Relaxed structures from a DFT study of interstitial B in CaF2 (Fm-3m)

They can include metastable forms and reference structures, such as a clean host or a free molecule. Learned potentials proposed many of the starting structures, and made any amorphous part.

A periodic cell (BCa39F78, charge +3), relaxed in r2SCAN:
118
Lattice="-8.1575 5.4383 8.1575 -8.1575 -8.1575 5.4383 8.1575 5.4383 8.1575" pbc="T T T"
F -1.374 -1.315 1.358
Ca -2.735 -0.045 2.78
F -4.077 -4.063 4.117
F -4.107 -1.35 4.118
F -1.406 -1.374 4.11
F -4.099 1.364 4.129
F -1.375 1.354 4.116
F 1.409 1.291 4.155
Ca -5.454 -5.459 5.431
Ca -2.733 -2.718 5.477
Ca -5.437 -0.024 5.498
Ca -0.074 0.041 5.493
Ca -2.739 2.685 5.484
Ca 2.744 2.663 5.474
F -6.766 -6.83 6.826
F -9.42 -6.727 6.842
F -7.07 -4.11 6.828
F -4.16 -4.11 6.8
F -6.831 -1.388 6.787
F -4.084 -1.384 6.83
F -1.327 -1.368 6.835
F -6.793 1.35 6.819
F -1.397 1.358 6.842
F -6.775 4.048 6.802
F 1.38 4.05 6.832
F 4.08 4.023 6.81
F -4.086 4.068 6.78
F -1.37 4.07 6.769
F -4.079 1.338 6.899
F 1.325 1.385 6.85
Ca -5.471 -2.78 8.143
Ca -8.152 0.021 8.145
Ca -2.732 -0.037 8.21
Ca -5.429 2.693 8.187
Ca -0.024 2.733 8.175
Ca -8.083 5.353 8.164
Ca 2.708 5.384 8.185
Ca -8.032 -5.575 8.297
F -9.428 -4.102 9.447
F -4.087 -4.139 9.506
F -6.845 -1.45 9.468
F -4.115 -1.429 9.499
F -1.378 -1.386 9.534
F -6.821 1.32 9.505
F -9.552 1.373 9.498
F -1.377 1.354 9.55
F -6.771 4.032 9.519
F -4.049 4.05 9.532
F -1.357 4.092 9.521
F 1.352 4.086 9.536
F 4.082 4.059 9.536
F -6.757 -4.145 9.571
F 1.301 1.399 9.589
F -9.423 -1.255 9.708
F -4.094 1.316 9.804
Ca -2.727 -2.831 10.808
Ca -5.559 -0.153 10.758
Ca -8.229 2.719 10.811
Ca -2.654 2.759 10.821
Ca -5.416 5.44 10.847
Ca 0.01 -0.035 10.882
Ca 2.719 2.744 10.915
Ca 0.002 5.44 10.864
Ca -8.097 -2.762 10.957
Ca -10.881 0.083 10.96
F -6.982 4.156 12.146
F -1.28 -1.564 12.165
F -12.24 -1.358 12.188
F -4.096 -1.328 12.162
F -6.7 1.321 12.156
F 1.335 4.085 12.24
F -4.053 6.774 12.232
F -1.349 6.775 12.217
F -9.516 -1.365 12.278
F -6.788 -1.387 12.263
F -1.363 1.192 12.288
F -9.461 1.373 12.258
F 1.358 1.359 12.268
F -1.404 4.018 12.271
F -4.205 4.075 12.303
F 1.327 6.743 12.291
F -3.698 1.74 12.935
Ca -5.877 2.87 13.443
Ca -2.576 -0.47 13.47
Ca 0.05 2.757 13.535
Ca -2.658 5.492 13.524
Ca -10.882 -2.711 13.578
Ca -8.17 -0.031 13.615
Ca -0.007 8.138 13.621
B -3.434 1.953 14.295
F -2.107 1.683 14.651
F -3.842 3.223 14.723
F -12.233 -1.38 14.926
F -4.024 -1.448 14.945
F -4.207 1.013 14.947
F -6.785 1.408 14.935
F -1.379 6.765 14.94
F -9.509 -1.371 14.961
F -6.776 -1.35 14.979
F -9.523 1.352 14.958
F -6.715 4.163 14.987
F -4.094 6.532 14.975
F -1.364 9.446 14.97
F -1.428 4.059 15.071
Ca -10.884 -0.018 16.285
Ca -2.733 8.137 16.328
Ca -5.54 -0.112 16.449
Ca -8.179 2.696 16.353
Ca -5.561 5.563 16.454
Ca -2.545 2.888 16.753
F -4.037 1.403 17.613
F -4.093 4.17 17.598
F -9.508 1.315 17.664
F -6.794 1.334 17.686
F -6.808 4.066 17.69
F -4.111 6.829 17.713
Ca -5.46 2.709 19.049
F -6.79 4.059 20.412

A periodic cell (BCa39F78, charge +3), relaxed in r2SCAN:
118
Lattice="-8.1575 5.4383 8.1575 -8.1575 -8.1575 5.4383 8.1575 5.4383 8.1575" pbc="T T T"
F -1.298 -1.26 1.39
Ca -2.755 0.04 2.723
F -4.124 -4.094 3.765
F -1.409 -1.391 4.029
F -4.122 -1.339 4.058
F -1.377 1.329 4.091
F -4.073 1.392 4.084
F 1.34 1.391 4.25
Ca 2.715 2.978 5.165
Ca -0.096 -0.096 5.344
Ca -5.457 -5.423 5.417
Ca -2.76 -2.72 5.373
Ca -5.441 0.048 5.445
Ca -8.113 -8.083 5.48
Ca -2.691 2.696 5.479
F -4.111 -4.056 6.67
F -6.823 -4.072 6.76
F -1.38 -1.393 6.762
F -6.886 -1.32 6.775
F -4.088 -1.334 6.754
F -1.079 1.331 6.831
F -6.773 1.375 6.806
F -4.004 1.362 6.814
F 1.352 3.915 6.751
F -1.369 4.074 6.837
F 4.077 4.162 6.758
F -6.788 -6.775 6.886
F 2.342 1.268 6.891
F -4.064 4.036 6.87
F -6.798 4.067 6.86
Ca -5.467 -2.634 8.059
Ca -8.188 0.014 8.147
Ca -8.18 -5.443 8.154
Ca -2.723 0.003 8.153
Ca -5.442 2.699 8.208
Ca -2.745 5.428 8.2
Ca -0.087 2.818 8.251
F -6.835 -3.987 9.412
F -4.06 -3.984 9.374
F -9.525 -1.363 9.527
F -6.834 -1.341 9.496
F -4.116 -1.333 9.482
F -1.409 -1.318 9.491
F 1.341 1.311 9.511
F -9.708 1.405 9.51
F -6.882 1.358 9.51
F -4.096 1.356 9.534
F 4.105 3.966 9.501
F -6.795 4.082 9.55
F 1.362 4.097 9.494
F -9.493 -4.115 9.571
F -1.374 1.386 9.556
F -4.094 4.086 9.617
F -1.388 4.105 9.552
Ca -2.726 -2.643 10.839
Ca -5.468 -0.022 10.848
Ca 0.041 5.491 10.835
Ca -8.154 -2.732 10.888
Ca -8.187 2.7 10.861
Ca -2.767 2.706 10.904
Ca 2.613 2.831 10.941
Ca -5.453 5.44 10.902
Ca -10.796 -0.093 10.951
Ca -0.139 0.018 11.005
F -12.232 -1.38 12.23
F -9.507 -1.408 12.247
F -6.801 -1.429 12.23
F -4.095 -1.325 12.233
F -9.542 1.326 12.23
F -6.853 1.316 12.203
F 1.306 1.399 12.215
F -6.83 4.062 12.244
F -1.297 4.061 12.161
F -4.079 6.814 12.171
F 1.381 6.815 12.226
F -1.29 6.861 12.154
F -1.407 -1.326 12.286
F -4.144 1.356 12.254
F -1.435 1.389 12.298
F 1.332 4.125 12.252
F -4.069 4.078 12.433
Ca -2.484 5.461 13.348
Ca -5.559 2.633 13.506
Ca -5.426 -2.705 13.58
Ca -8.17 -0.032 13.588
Ca -2.768 0.031 13.627
Ca -0.031 2.721 13.616
Ca 0.049 8.187 13.581
F -3.666 7.256 14.519
F -9.524 -1.36 14.935
F -12.267 -1.35 14.933
F -6.774 -1.342 14.934
F -9.566 1.341 14.903
F -6.847 1.365 14.945
F -1.552 4.085 14.93
F -1.313 6.826 14.942
F -1.281 9.631 14.904
F -4.1 -1.323 14.959
F -1.383 -1.321 14.967
F -1.389 1.366 15.007
F -4.127 1.64 15.004
F -6.814 4.077 15.016
F -4.189 5.107 15.063
B -4.453 6.468 15.308
Ca -10.893 0.018 16.231
Ca -5.44 0.028 16.326
Ca -8.3 2.603 16.313
Ca -2.48 8.432 16.291
Ca -2.636 2.647 16.426
F -4.206 6.73 16.67
Ca -5.9 4.993 16.768
F -9.566 1.341 17.679
F -6.774 1.335 17.659
F -4.054 1.368 17.736
F -4.143 4.082 17.673
F -7.089 3.807 17.972
Ca -5.438 2.599 19.176
F -6.793 4.116 20.461

A periodic cell (BCa20F40, charge +3), relaxed in r2SCAN:
61
Lattice="-2.7192 5.4383 8.1575 8.1575 5.4383 2.7192 -8.1575 5.4383 -2.7192" pbc="T T T"
F -6.889 6.783 -1.357
F -4.157 3.993 -1.254
Ca -5.521 5.394 -0.078
Ca -2.723 2.738 0.117
F -3.537 7.492 0.385
F -1.777 9.056 0.51
B -2.749 8.315 1.163
F 1.393 4.064 1.355
F -1.306 4.166 1.444
F -4.051 4.309 1.398
F -6.568 6.798 1.402
F 1.106 6.773 1.424
F 1.112 9.51 1.446
F 4.067 4.23 1.484
F 3.996 6.869 1.455
F -3.625 9.233 1.787
F -2.079 7.483 2.074
Ca 2.652 5.516 2.704
Ca 0.105 2.717 2.755
Ca -2.627 5.289 2.94
Ca 0.08 8.133 2.944
Ca -5.55 8.198 2.885
Ca -2.765 11.095 3.018
F -4.082 6.78 3.941
F -1.366 9.559 3.946
F 1.558 4.099 4.126
F 1.422 6.804 4.144
F -1.164 4.05 4.164
F -1.274 6.727 4.202
F 4.076 6.744 4.218
F 6.755 6.68 4.175
F -9.459 9.543 4.199
F -6.845 9.479 4.183
F -4.106 9.532 4.163
F 1.394 9.524 4.185
F -1.209 12.268 4.16
F -4.124 12.297 4.445
Ca -2.712 8.13 5.411
Ca 0.09 5.448 5.545
Ca 2.756 8.194 5.459
Ca -5.481 10.639 5.541
Ca 0.084 10.879 5.482
Ca -2.44 13.624 5.516
Ca -5.432 13.592 6.267
F -7.026 12.035 6.507
F -1.316 9.489 6.677
F -1.411 6.77 6.792
F -4.12 6.898 6.837
F 1.442 6.852 6.812
F 4.187 9.362 6.78
F -4.068 9.457 6.866
F -1.301 12.176 6.863
F 1.303 12.272 6.856
F -4.005 12.175 7.025
F 1.5 9.459 7.052
Ca -2.767 5.475 8.11
Ca -0.201 8.109 8.095
Ca -2.639 10.75 8.097
Ca 2.684 11.137 8.202
Ca -0.112 13.589 8.274
F 4.263 9.745 9.169

A periodic cell (BCa39F78, charge +3), relaxed in r2SCAN:
118
Lattice="-8.1575 5.4383 8.1575 -8.1575 -8.1575 5.4383 8.1575 5.4383 8.1575" pbc="T T T"
F -1.353 -1.3 1.399
Ca -2.713 0.052 2.771
F -4.056 -4.102 4.062
F -1.366 -1.357 4.084
F -4.068 -1.343 4.093
F -4.078 1.365 4.102
F -1.348 1.352 4.105
F 1.305 1.356 4.08
Ca 2.673 2.744 5.344
Ca -5.411 -5.472 5.422
Ca -2.715 -2.706 5.398
Ca -5.437 0.005 5.467
Ca 0.012 -0.005 5.458
Ca -2.708 2.65 5.494
F -6.824 -6.798 6.77
F -6.777 -4.108 6.761
F -4.083 -4.07 6.761
F -7.052 -1.384 6.808
F -4.127 -1.377 6.79
F -1.298 -1.381 6.791
F -6.903 1.34 6.828
F -4.094 1.328 6.825
F -1.309 1.326 6.825
F 1.507 1.357 6.823
F 4.077 3.892 6.801
F -4.09 4.044 6.805
F -1.341 4.042 6.826
F 1.383 4.047 6.795
F -6.8 4.052 6.775
Ca -8.161 -5.422 8.145
Ca -5.459 -2.726 8.128
Ca -2.713 -0.067 8.142
Ca -5.439 2.703 8.161
Ca 0.007 2.712 8.176
Ca -8.047 -0.014 8.321
F -9.525 1.369 9.401
F -6.8 -4.079 9.487
F -4.086 -4.05 9.511
F -6.754 -1.396 9.536
F -4.065 -1.398 9.511
F -1.35 -1.393 9.51
F -4.099 1.293 9.496
F -1.341 1.294 9.498
F -6.83 4.035 9.481
F -4.016 4.117 9.542
F 1.401 4.052 9.5
F -9.486 -4.15 9.587
F -9.436 -1.426 9.599
F -6.776 1.344 9.559
F 1.321 1.371 9.576
F -1.419 4.119 9.579
F 4.081 4.152 9.559
Ca -2.719 2.426 10.843
Ca -5.685 5.416 10.843
Ca -8.115 -2.763 10.93
Ca -2.709 -2.748 10.874
Ca -5.419 -0.082 10.89
Ca -0.009 -0.075 10.898
Ca -10.864 -0.008 10.86
Ca -8.189 2.703 10.88
Ca 2.755 2.717 10.913
Ca 0.249 5.433 10.856
Ca -2.715 5.383 11.259
F -4.237 3.879 11.999
F -1.221 3.903 12.062
F -4.173 6.862 12.091
F -1.261 6.851 12.103
F -4.047 -1.453 12.249
F -12.23 -1.373 12.168
F -9.51 -1.37 12.247
F -1.372 -1.432 12.249
F -9.525 1.341 12.183
F -6.826 1.304 12.197
F 1.397 1.304 12.209
F -6.881 4.048 12.246
F 1.429 6.811 12.246
F -6.786 -1.394 12.251
F -4.08 1.229 12.262
F -1.348 1.242 12.256
F 1.435 4.064 12.261
Ca -10.879 -2.741 13.463
Ca -5.509 2.618 13.466
Ca 0.079 2.613 13.48
F -2.819 5.146 13.528
Ca 0.053 8.187 13.516
Ca -5.417 -2.728 13.581
Ca -8.168 -0.028 13.581
Ca -2.71 -0.021 13.63
B -2.575 5.739 14.714
F -1.518 6.672 14.761
F -6.767 -1.351 14.933
F -6.797 1.343 14.917
F -9.492 1.37 14.907
F -12.184 -1.441 14.992
F -9.59 -1.444 15.028
F -4.074 -1.279 14.971
F -1.354 -1.299 14.965
F -4.064 1.615 14.985
F -1.341 1.568 14.985
F -6.529 4.073 14.964
F -1.354 9.393 14.967
F -3.748 6.418 15.15
F -2.215 4.72 15.62
Ca -5.412 0.034 16.303
Ca -10.866 0.209 16.276
Ca -8.114 2.72 16.285
Ca -2.675 2.582 16.533
Ca -5.563 5.476 16.493
Ca -2.722 8.315 16.469
F -6.773 1.369 17.636
F -4.094 4.065 17.552
F -4.069 1.314 17.736
F -9.485 1.389 17.664
F -6.815 4.058 17.705
F -4.089 6.84 17.673
Ca -5.451 2.683 19.047
F -6.784 4.041 20.399
Ca -8.163 2.705 21.727

A periodic cell (BCa20F40, charge +1), relaxed in r2SCAN:
61
Lattice="-2.7192 5.4383 8.1575 8.1575 5.4383 2.7192 -8.1575 5.4383 -2.7192" pbc="T T T"
F -6.775 6.778 -1.358
F -4.031 4.052 -1.323
Ca -5.423 5.455 0.015
Ca -2.703 8.214 0.031
Ca -0.076 10.858 0.044
Ca -2.698 2.72 0.06
Ca 0.041 5.251 0.22
F -4.102 4.084 1.332
F -1.486 6.662 1.286
F 1.466 9.614 1.332
F 4.063 4.038 1.371
F -6.843 6.745 1.399
F -4.15 6.853 1.351
F -4.081 9.474 1.431
F -1.425 9.55 1.403
F -1.38 3.992 1.464
F 1.4 3.951 1.456
F 1.51 6.588 1.506
F 4.144 6.758 1.46
Ca 0.02 8.105 2.484
Ca -2.8 5.52 2.678
Ca 0.021 2.652 2.757
Ca 2.782 5.349 2.814
Ca -5.513 8.125 2.759
Ca -2.762 10.838 2.759
F 1.342 6.774 4.044
F -1.38 6.861 4.005
F 1.286 9.496 3.997
F 1.338 4.036 4.13
F -1.386 4.184 4.051
F -4.128 6.814 4.11
F 4.081 6.802 4.136
F 6.793 6.761 4.146
F -7.035 9.505 4.112
F -4.181 9.484 4.109
F -1.43 9.539 4.108
F -4.233 12.203 4.056
F -1.427 12.264 4.141
Ca 0.007 5.501 5.333
Ca 2.588 8.165 5.335
Ca -2.732 8.153 5.442
Ca -5.545 10.79 5.374
Ca -0.034 10.798 5.419
F 3.881 9.638 6.614
F -1.752 14.355 6.741
F -1.395 6.579 6.775
F 1.303 6.784 6.769
F -4.068 6.892 6.84
F 1.293 9.498 6.792
F -4.084 9.711 6.84
F -6.624 12.22 6.795
F 1.252 12.235 6.833
F -3.582 12.645 6.762
F -1.385 9.429 6.862
F -1.408 12.146 6.969
Ca 5.234 8.312 7.636
B -2.406 13.222 7.561
Ca 0.008 8.1 8.175
Ca 2.634 10.92 8.152
Ca 0.073 13.524 8.371
F 3.999 9.643 9.408

A periodic cell (BCa20F40, atomic moments summing to 0.6 μB), relaxed in r2SCAN:
61
Lattice="-2.7192 5.4383 8.1575 8.1575 5.4383 2.7192 -8.1575 5.4383 -2.7192" pbc="T T T"
F -4.092 4.088 -1.355
F -6.979 6.811 -1.366
F -4.198 6.803 -1.369
Ca -2.684 2.77 -0.034
Ca -5.449 5.421 0.013
Ca -2.744 8.118 -0.015
Ca 0 5.304 0.063
B 0.001 2.132 0.586
F -4.119 4.086 1.336
F -6.787 6.853 1.336
F -1.367 9.536 1.308
F 1.361 9.545 1.318
F -4.097 6.797 1.362
F -1.368 6.829 1.362
F 1.348 6.823 1.366
F -4.048 9.513 1.372
F -1.503 4.189 1.489
F 1.516 4.197 1.49
Ca 2.824 5.503 2.741
Ca -0.008 8.166 2.708
Ca -2.756 5.51 2.769
Ca -5.406 8.165 2.753
Ca -2.705 10.822 2.758
Ca 0.017 2.938 2.897
F -9.473 9.403 4.016
F -1.346 12.271 4.036
F -4.093 6.814 4.102
F -1.334 6.829 4.088
F 1.43 6.832 4.064
F 4.234 6.816 4.091
F 7 6.802 4.08
F -6.79 9.51 4.101
F -4.063 9.506 4.102
F -1.361 9.516 4.077
F 1.349 9.535 4.054
F -4.071 12.205 4.06
F -1.385 4.159 4.163
F 1.452 4.153 4.153
Ca 0.082 5.46 5.43
Ca 2.752 8.168 5.421
Ca -5.46 10.88 5.433
Ca -0.007 10.889 5.396
Ca -2.734 13.517 5.419
Ca -2.713 8.096 5.598
F -4.213 6.639 6.71
F -1.213 6.669 6.733
F 1.346 9.506 6.744
F 1.416 6.831 6.798
F -4.128 9.542 6.758
F -1.307 9.547 6.755
F 4.078 9.504 6.775
F -4.117 12.182 6.812
F -1.389 12.18 6.796
F 1.343 12.231 6.763
Ca -2.724 16.114 7.953
Ca -0.019 8.205 8.121
Ca 2.663 10.834 8.095
Ca -0.004 13.559 8.153
F 4.049 9.395 9.431
F 1.396 9.513 9.499
F 1.351 12.265 9.505

A periodic cell (BCa20F40, charge +2, atomic moments summing to 0.6 μB), relaxed in r2SCAN:
61
Lattice="-2.7192 5.4383 8.1575 8.1575 5.4383 2.7192 -8.1575 5.4383 -2.7192" pbc="T T T"
F -4.259 6.794 -1.339
Ca -2.894 2.67 -0.234
Ca -2.739 8.094 -0.008
Ca -5.328 5.359 0.08
B -0.427 2.184 0.765
F -3.842 4.076 1.319
F 1.376 6.877 1.304
F -1.327 9.416 1.299
F 1.383 9.683 1.303
F 0.765 1.697 1.378
F -0.988 3.358 1.356
F -1.314 6.571 1.384
F -6.649 6.797 1.355
F -4.024 6.786 1.404
F -4.013 9.492 1.371
F 1.393 4.139 1.494
Ca 2.788 5.48 2.724
Ca 0.032 8.152 2.714
Ca -2.718 10.78 2.749
Ca -2.736 5.524 2.823
Ca -5.317 8.173 2.822
Ca 0.251 2.941 3.26
F 6.764 6.613 3.801
F -9.478 9.423 3.935
F -1.272 12.28 3.921
F 4.171 6.797 4.035
F 1.453 9.503 4.05
F -4.044 12.176 4.037
F -1.322 4.202 4.064
F -4.043 6.805 4.125
F 1.405 6.838 4.056
F -6.771 9.539 4.123
F -1.317 9.53 4.08
F -1.326 6.865 4.159
F -4.023 9.507 4.177
F 1.561 4.247 4.301
Ca -2.735 13.524 5.341
Ca 2.791 8.136 5.407
Ca 0.052 10.847 5.392
Ca -5.441 10.888 5.45
Ca 0.069 5.56 5.513
Ca -2.694 8.148 5.537
F -4.129 6.676 6.707
F 1.38 9.511 6.739
F 4.105 9.498 6.741
F -1.349 12.205 6.684
F 1.374 12.243 6.734
F 1.426 6.862 6.828
F -6.843 9.512 6.754
F -1.32 9.517 6.819
F -4.09 12.206 6.793
F -1.305 6.725 6.945
F -4.113 9.527 6.91
Ca -2.73 16.012 7.91
Ca 0.071 8.246 8.127
Ca 2.699 10.827 8.084
Ca -2.622 10.931 8.098
Ca -0.001 13.592 8.07
F 4.045 9.379 9.401
F 1.308 12.2 9.403
F 1.386 9.512 9.515

A periodic cell (BCa20F40, charge +3), relaxed in HSE06:
61
Lattice="-2.7192 5.4383 8.1575 8.1575 5.4383 2.7192 -8.1575 5.4383 -2.7192" pbc="T T T"
B -6.182 6.384 -1.918
F -6.719 5.218 -1.392
F -4.188 4.031 -1.256
Ca -2.671 2.668 -0.006
Ca -0.127 5.463 -0.035
Ca -2.693 8.167 0.127
Ca -5.263 5.17 0.427
F 1.533 4.576 1.119
F -6.797 6.694 1.214
F 1.379 2.062 1.345
F -4.02 6.745 1.281
F -4.055 9.513 1.344
F -1.28 4.032 1.387
F -1.259 9.401 1.379
F -3.913 3.943 1.533
F -1.339 6.725 1.502
F 1.435 7.317 1.49
Ca -5.456 8.15 2.621
Ca 2.762 5.519 2.718
Ca -2.74 10.869 2.702
Ca -2.651 5.386 2.837
Ca -0.165 2.751 2.866
Ca -0.098 8.007 2.92
F 1.344 4.024 4
F 6.884 6.716 4.04
F -4.088 6.807 3.964
F 1.344 9.37 4.031
F -4.162 9.521 4.005
F -1.418 9.522 4.022
F 4.131 6.781 4.063
F -6.819 9.511 4.077
F -4.091 12.166 4.115
F -1.424 12.241 4.081
F -1.373 4.067 4.218
F 1.366 6.682 4.165
F -9.615 9.458 4.233
F -1.382 6.765 4.423
Ca -2.865 8.264 5.309
Ca -0.062 10.905 5.331
Ca -5.463 10.801 5.374
Ca 0.077 5.339 5.462
Ca 2.769 8.048 5.485
Ca -2.789 13.521 5.478
F -7.548 11.925 6.546
F -1.422 9.407 6.64
F 1.453 9.686 6.621
F -3.941 6.781 6.691
F 1.33 12.263 6.667
F -4.155 9.505 6.768
F 4.103 9.482 6.838
F -1.443 12.154 6.815
F 1.348 6.926 6.87
F -4.379 12.184 6.854
F -1.012 6.459 7.592
Ca 0.127 8.695 7.977
Ca 2.763 10.924 8.044
Ca 0.071 13.491 8.076
F 3.948 9.406 9.444
F 1.461 12.176 9.445
F 1.429 9.41 9.535
Ca 5.068 10.683 10.722

A periodic cell (BCa20F40, charge +2, net moment 1 μB), relaxed in HSE06:
61
Lattice="-2.7192 5.4383 8.1575 8.1575 5.4383 2.7192 -8.1575 5.4383 -2.7192" pbc="T T T"
F -6.772 6.766 -1.354
F -4.033 4.073 -1.316
Ca -5.437 5.45 -0.011
Ca -2.795 8.25 0.035
Ca -2.714 2.717 0.092
Ca 0.007 5.125 0.251
F -1.422 6.717 1.212
F 1.398 9.526 1.244
F -4.106 4.107 1.308
F -4.15 6.863 1.333
F -1.397 9.511 1.338
F 4.049 4.071 1.363
F -6.839 6.741 1.402
F -4.099 9.515 1.417
F 1.386 3.942 1.477
F -1.396 3.983 1.506
F 1.415 6.669 1.463
F 4.135 6.765 1.473
Ca -2.792 5.566 2.645
Ca -0.021 8.144 2.615
Ca 0.019 2.645 2.814
Ca 2.742 5.389 2.795
Ca 8.059 5.501 2.782
Ca -5.513 8.136 2.753
Ca -2.773 10.846 2.765
F 1.328 6.804 4.042
F -1.392 6.872 3.992
F 1.305 9.504 3.979
F 1.333 4.057 4.138
F -1.4 4.208 4.103
F -4.128 6.84 4.102
F 4.067 6.809 4.145
F -7.045 9.515 4.123
F -4.183 9.505 4.107
F -1.409 9.538 4.079
F -4.228 12.238 4.09
F 6.793 6.761 4.197
F -1.445 12.285 4.231
Ca 0.019 5.53 5.332
Ca 2.597 8.173 5.333
Ca -2.755 8.152 5.442
Ca -5.556 10.794 5.353
Ca 0 10.771 5.398
F 3.881 9.679 6.573
F -1.409 6.543 6.766
F 1.299 6.79 6.756
F 1.29 9.494 6.778
F -6.601 12.236 6.774
F 1.27 12.233 6.845
F -3.472 12.584 6.776
F -1.738 14.219 6.798
F -4.087 6.896 6.862
F -1.397 9.4 6.86
F -4.103 9.704 6.857
F -1.328 12.046 7.081
B -2.284 13.051 7.379
Ca 5.19 8.378 7.61
Ca 0.02 8.098 8.163
Ca 2.653 10.918 8.155
Ca 0.182 13.546 8.398
F 4.038 9.591 9.377

A periodic cell (BCa20F40, charge +1), relaxed in HSE06:
61
Lattice="-2.7192 5.4383 8.1575 8.1575 5.4383 2.7192 -8.1575 5.4383 -2.7192" pbc="T T T"
F -4.122 4.087 -1.351
F -4.26 6.815 -1.351
Ca -2.746 2.796 -0.077
Ca -0.006 5.326 0.032
Ca -5.415 5.394 0.049
Ca -2.773 8.095 0.001
B 0.014 2.202 0.52
F -1.055 1.504 1.19
F 1.088 1.538 1.214
F -4.077 4.082 1.337
F 1.361 6.819 1.341
F -6.791 6.866 1.269
F -1.383 9.576 1.304
F 1.348 9.599 1.323
F -4.095 6.776 1.391
F -1.363 6.821 1.373
F -4.072 9.493 1.366
F -1.409 4.113 1.542
F 1.436 4.136 1.538
Ca 2.802 5.497 2.736
Ca 0.003 8.153 2.718
Ca -2.721 5.497 2.777
Ca -5.399 8.157 2.774
Ca -2.763 10.775 2.775
Ca 0.019 3.001 3.054
F -1.365 12.28 3.949
F -9.489 9.339 4.025
F -4.067 6.804 4.124
F -1.312 6.846 4.13
F 1.448 6.84 4.068
F 4.285 6.797 4.07
F -6.798 9.521 4.125
F -4.071 9.487 4.113
F -1.361 9.524 4.065
F 1.366 9.536 4.053
F -4.093 12.179 4.061
F -1.383 4.177 4.22
F 1.435 4.178 4.22
Ca 2.771 8.164 5.415
Ca -5.484 10.877 5.442
Ca 0.002 10.885 5.381
Ca -2.76 13.474 5.4
Ca 0.069 5.503 5.487
Ca -2.711 8.121 5.576
F -1.275 9.536 6.744
F 1.393 9.539 6.739
F 1.349 12.232 6.742
F -4.119 6.596 6.789
F -1.305 6.616 6.835
F 1.39 6.861 6.808
F -4.154 9.534 6.761
F 4.099 9.491 6.766
F -4.149 12.165 6.817
F -1.399 12.154 6.75
Ca -2.736 15.942 7.916
Ca 0.056 8.266 8.089
Ca 2.707 10.854 8.104
Ca 0.003 13.542 8.137
F 4.03 9.339 9.421
F 1.382 9.537 9.493
F 1.372 12.263 9.488

A periodic cell (BCa20F40, net moment 1 μB), relaxed in HSE06:
61
Lattice="-2.7192 5.4383 8.1575 8.1575 5.4383 2.7192 -8.1575 5.4383 -2.7192" pbc="T T T"
F -5.6 7.901 -0.182
Ca -2.792 8.126 -0.05
Ca -2.732 2.689 -0.022
Ca -5.432 5.435 -0.019
Ca 0.038 0.086 0.059
F 1.216 3.678 1.224
F -4.074 4.048 1.314
F 1.345 6.627 1.33
F -1.377 6.79 1.313
F -4.103 9.491 1.342
F -1.372 9.508 1.337
F 1.36 9.527 1.35
F -1.403 4.082 1.409
F -4.064 6.715 1.385
F 4.068 6.786 1.373
F -6.967 6.737 1.5
B 1.549 2.163 1.559
Ca -5.509 8.107 2.643
Ca -2.756 5.445 2.72
Ca 2.715 5.362 2.703
Ca -0.013 8.134 2.673
Ca -2.765 10.807 2.707
Ca -0.362 2.681 2.96
F 1.208 4.098 4.032
F 4.053 6.737 4.037
F -1.37 6.786 4.023
F 1.353 6.78 3.991
F -6.827 9.471 4.032
F -4.095 9.453 4.037
F 1.359 9.488 4.005
F -4.1 6.788 4.071
F 6.695 6.783 4.133
F -9.552 9.515 4.124
F -1.368 9.476 4.058
F -4.111 12.213 4.05
F -1.516 4.115 4.196
F -1.53 12.158 4.186
Ca 2.763 8.132 5.327
Ca -0.033 5.415 5.406
Ca -2.719 8.126 5.406
Ca -5.415 10.793 5.368
Ca -0.046 10.842 5.447
Ca -2.822 13.591 5.519
F 1.439 6.715 6.614
F 1.453 9.551 6.636
F -6.647 12.162 6.609
F -1.321 6.789 6.703
F -4.056 6.789 6.808
F -6.803 9.482 6.774
F -4.075 9.473 6.779
F -1.334 9.5 6.773
F 4.051 9.489 6.78
F -4.072 12.185 6.792
F -1.388 12.226 6.825
F 1.337 12.222 6.841
Ca 0.253 8.118 7.821
Ca -2.775 10.836 8.118
Ca 2.731 10.896 8.138
Ca -0.017 13.567 8.15
F 1.326 9.552 9.359
F 4.028 9.52 9.537

A periodic cell (BCa20F40, charge -1, net moment 2 μB), relaxed in HSE06:
61
Lattice="-2.7192 5.4383 8.1575 8.1575 5.4383 2.7192 -8.1575 5.4383 -2.7192" pbc="T T T"
Ca -8.15 5.436 -2.712
B -6.742 6.853 -1.301
F -5.886 7.69 -0.452
Ca -2.724 2.675 -0.016
Ca -5.391 5.317 0.039
Ca -2.752 8.13 -0.039
F 1.299 4.256 1.288
F -1.386 6.787 1.309
F 1.339 6.803 1.338
F -4.113 9.473 1.33
F -1.396 9.495 1.333
F -4.062 3.995 1.383
F -1.409 4.09 1.352
F -4.074 6.73 1.375
F 4.064 6.772 1.382
F 1.357 9.37 1.354
F -6.874 6.754 1.571
Ca -2.738 5.434 2.708
Ca 2.67 5.395 2.684
Ca -5.479 8.125 2.687
Ca -0.02 8.146 2.677
Ca -2.751 10.848 2.687
Ca -0.116 2.765 2.767
F -1.388 6.795 3.989
F 1.312 6.78 4.049
F -4.093 9.485 4.042
F -1.379 9.51 4.048
F -1.429 4.108 4.104
F 1.295 4.093 4.096
F 3.987 6.744 4.067
F -4.094 6.78 4.063
F 6.612 6.786 4.079
F -9.526 9.498 4.066
F -6.808 9.505 4.066
F 1.353 9.464 4.074
F -4.099 12.215 4.057
F -1.429 12.237 4.082
Ca -0.023 5.441 5.433
Ca -2.731 8.141 5.405
Ca 2.704 8.115 5.414
Ca -5.429 10.838 5.403
Ca -0.034 10.862 5.424
Ca -2.741 13.588 5.445
F -1.371 6.801 6.611
F 1.364 6.792 6.745
F -1.371 9.518 6.739
F 1.384 9.54 6.736
F -6.58 12.175 6.726
F -4.091 6.783 6.773
F -6.779 9.464 6.796
F -4.085 9.492 6.772
F 4.057 9.496 6.787
F -4.009 12.219 6.76
F -1.343 12.231 6.781
F 1.362 12.23 6.878
Ca 0.046 8.209 8.051
Ca -2.738 10.877 8.126
Ca 2.721 10.877 8.153
Ca -0.012 13.58 8.158
F 1.376 9.533 9.458
F 4.06 9.493 9.495
